Relaxed structures: SnGe13

One point defect at a time was put into SnGe13: Ge vacancy (site 2 of 13); Ge interstitial; Sn interstitial. The perfect cell has 28 atoms. Its lattice was held, and the atoms relaxed.

SnGe13 (P1), relaxed in r2SCAN+rVV10:
28
Lattice="-0.0023 -8.0838 -0.0016 8.8147 -2.0184 -0.0023 -3.7149 -4.0411 9.188" pbc="T T T"
Ge -0.015 -8.084 0.059
Ge -0.014 -4.042 0.06
Ge 7.43 -8.082 0.355
Ge 7.431 -4.04 0.356
Ge 3.292 -6.062 1.329
Ge 3.293 -2.02 1.33
Ge 1.908 -8.083 1.605
Ge 1.909 -4.041 1.606
Ge 6.462 -8.082 2.61
Ge 6.463 -4.04 2.61
Ge 5.099 -10.103 2.992
Ge 5.1 -6.061 2.993
Ge 0.938 -8.083 3.86
Ge 0.939 -4.041 3.861
Ge -0.436 -10.104 4.131
Ge -0.435 -6.062 4.132
Ge 4.101 -10.103 5.245
Ge 4.102 -6.061 5.246
Ge 2.729 -8.082 5.55
Ge 2.73 -4.04 5.551
Sn -1.396 -10.104 6.561
Sn -1.395 -6.062 6.562
Ge 5.864 -10.102 6.933
Ge 5.866 -6.06 6.934
Ge 1.912 -12.123 7.881
Ge 1.913 -8.082 7.882
Ge 0.571 -10.102 8.279
Ge 0.572 -6.061 8.28

A neutral Ge vacancy (site 2 of 13) in SnGe13 (P1), 28-atom cell, relaxed in r2SCAN:
27
Lattice="-0.0001 -8.1152 0.0006 8.8519 -2.0287 -0.0013 -3.7287 -4.0583 9.2187" pbc="T T T"
Ge 8.716 -10.09 0.097
Ge 8.7 -6.168 0.093
Ge 7.43 -4.061 0.361
Ge 3.291 -6.078 1.332
Ge 3.285 -2.031 1.315
Ge 1.875 -8.103 1.59
Ge 1.867 -4.063 1.595
Ge 6.586 -8.117 2.359
Ge 6.46 -4.06 2.622
Ge 5.157 -10.097 2.956
Ge 5.154 -6.135 2.96
Ge 0.945 -8.11 3.881
Ge 0.953 -4.067 3.902
Ge -0.437 -10.148 4.139
Ge -0.466 -6.085 4.087
Ge 4.137 -6.097 5.245
Ge 4.162 -10.135 5.253
Ge 2.753 -8.12 5.581
Ge 2.773 -4.054 5.625
Sn -1.382 -10.166 6.589
Sn -1.405 -6.063 6.599
Ge 5.881 -10.156 7.022
Ge 5.842 -6.071 7.008
Ge 1.885 -8.117 7.917
Ge 2.149 -12.163 8.098
Ge 0.618 -10.193 8.325
Ge 0.628 -6.026 8.31

A neutral Ge vacancy (site 2 of 13) in SnGe13 (P1), 28-atom cell, relaxed in PBEsol:
27
Lattice="0.002 -8.1134 0.0037 8.8484 -2.0305 0.0006 -3.7247 -4.0599 9.2204" pbc="T T T"
Ge 8.588 -6.309 0.132
Ge 8.589 -9.938 0.151
Ge 7.481 -4.061 0.347
Ge 3.293 -6.085 1.332
Ge 3.245 -2.027 1.294
Ge 1.833 -8.083 1.574
Ge 1.835 -4.084 1.577
Ge 6.651 -8.128 2.245
Ge 6.446 -4.06 2.589
Ge 5.15 -10.078 2.927
Ge 5.179 -6.161 2.942
Ge 0.952 -8.104 3.892
Ge 0.953 -4.074 3.908
Ge -0.445 -10.145 4.128
Ge -0.492 -6.089 4.098
Ge 4.163 -6.102 5.238
Ge 4.196 -10.133 5.252
Ge 2.764 -8.123 5.596
Ge 2.79 -4.054 5.627
Sn -1.362 -10.178 6.593
Sn -1.405 -6.052 6.628
Ge 5.877 -10.172 7.076
Ge 5.811 -6.061 7.066
Ge 1.897 -8.118 7.938
Ge 2.278 -12.158 8.165
Ge 0.654 -10.22 8.33
Ge 0.663 -5.999 8.313

A neutral Ge vacancy (site 2 of 13) in SnGe13 (P1), 28-atom cell, relaxed in r2SCAN+rVV10:
27
Lattice="-0.0023 -8.0838 -0.0016 8.8147 -2.0184 -0.0023 -3.7149 -4.0411 9.188" pbc="T T T"
Ge 8.638 -10.002 0.107
Ge 8.631 -6.183 0.1
Ge 7.412 -4.043 0.354
Ge 3.277 -6.056 1.325
Ge 3.258 -2.02 1.303
Ge 1.851 -8.063 1.577
Ge 1.85 -4.053 1.582
Ge 6.574 -8.087 2.319
Ge 6.427 -4.041 2.602
Ge 5.129 -10.05 2.935
Ge 5.139 -6.116 2.944
Ge 0.94 -8.076 3.868
Ge 0.947 -4.051 3.888
Ge -0.442 -10.106 4.118
Ge -0.474 -6.061 4.077
Ge 4.152 -10.092 5.231
Ge 4.124 -6.073 5.222
Ge 2.741 -8.087 5.563
Ge 2.766 -4.035 5.603
Sn -1.373 -10.13 6.565
Sn -1.402 -6.034 6.587
Ge 5.854 -10.118 7.01
Ge 5.805 -6.039 6.999
Ge 1.878 -8.083 7.892
Ge 2.178 -12.112 8.085
Ge 0.624 -10.159 8.297
Ge 0.635 -5.991 8.283

A neutral Ge interstitial in SnGe13 (P1), 28-atom cell, relaxed in r2SCAN:
29
Lattice="-0.0001 -8.1152 0.0006 8.8519 -2.0287 -0.0013 -3.7287 -4.0583 9.2187" pbc="T T T"
Ge 8.802 -10.156 0.059
Ge -0.058 -4.04 0.148
Ge 7.455 -8.119 0.345
Ge 7.407 -4.047 0.336
Ge 3.283 -6.113 1.282
Ge 3.369 -2.001 1.382
Ge 1.998 -4.034 1.493
Ge 1.902 -8.138 1.556
Ge 6.446 -8.072 2.579
Ge 6.46 -4.097 2.598
Ge 5.056 -6.085 2.955
Ge 5.185 -10.139 3.12
Ge 1.078 -4.079 3.737
Ge 0.897 -8.098 3.824
Ge -0.437 -5.934 4.045
Ge -0.397 -2.182 4.057
Ge -1.512 -8.111 5.105
Ge 4.066 -6.105 5.205
Ge 3.986 -10.126 5.295
Ge 2.643 -8.09 5.534
Ge 2.717 -4.083 5.54
Sn -1.334 -10.276 6.637
Sn -1.308 -5.973 6.661
Ge 5.782 -6.108 6.944
Ge 5.72 -10.139 7.026
Ge 1.958 -12.184 7.883
Ge 1.89 -8.104 7.873
Ge 0.637 -10.17 8.319
Ge 0.631 -6.059 8.377

A neutral Ge interstitial in SnGe13 (P1), 28-atom cell, relaxed in PBEsol:
29
Lattice="0.002 -8.1134 0.0037 8.8484 -2.0305 0.0006 -3.7247 -4.0599 9.2204" pbc="T T T"
Ge 8.815 -10.139 0.078
Ge -0.067 -4.064 0.183
Ge 7.439 -8.132 0.37
Ge 7.452 -4.044 0.374
Ge 3.22 -2.014 1.237
Ge 3.324 -6.107 1.318
Ge 1.961 -4.083 1.547
Ge 1.899 -8.094 1.583
Ge 6.448 -8.102 2.614
Ge 6.458 -4.08 2.615
Ge 5 -10.152 2.94
Ge 5.093 -6.091 3.012
Ge 1.103 -4.054 3.828
Ge 0.963 -8.114 3.865
Ge -0.367 -5.988 4.105
Ge -0.371 -2.121 4.125
Ge -1.872 -8.097 4.685
Ge 4.099 -10.132 5.295
Ge 4.1 -6.103 5.253
Ge 2.727 -8.107 5.587
Ge 2.784 -4.072 5.606
Sn -1.361 -10.207 6.642
Sn -1.349 -6.009 6.628
Ge 5.826 -6.092 6.968
Ge 5.866 -10.133 7.085
Ge 1.944 -12.176 7.913
Ge 1.948 -8.126 7.915
Ge 0.63 -10.153 8.328
Ge 0.639 -6.093 8.31

A neutral Ge interstitial in SnGe13 (P1), 28-atom cell, relaxed in r2SCAN+rVV10:
29
Lattice="-0.0023 -8.0838 -0.0016 8.8147 -2.0184 -0.0023 -3.7149 -4.0411 9.188" pbc="T T T"
Ge 8.759 -10.117 0.058
Ge -0.06 -4.023 0.148
Ge 7.422 -8.085 0.343
Ge 7.369 -4.031 0.333
Ge 3.266 -6.09 1.274
Ge 3.359 -1.99 1.381
Ge 1.891 -8.107 1.546
Ge 1.992 -4.016 1.479
Ge 6.414 -8.036 2.567
Ge 6.427 -4.08 2.587
Ge 5.029 -6.059 2.945
Ge 5.162 -10.098 3.112
Ge 1.082 -4.059 3.719
Ge 0.888 -8.065 3.805
Ge -0.437 -5.9 4.029
Ge -0.4 -2.179 4.042
Ge -1.484 -8.075 5.085
Ge 4.043 -6.082 5.185
Ge 3.971 -10.083 5.28
Ge 2.625 -8.058 5.512
Ge 2.707 -4.063 5.522
Sn -1.337 -10.24 6.615
Sn -1.303 -5.945 6.641
Ge 5.748 -6.084 6.921
Ge 5.698 -10.094 7.003
Ge 1.875 -8.071 7.842
Ge 1.949 -12.134 7.853
Ge 0.63 -10.131 8.288
Ge 0.629 -6.031 8.352
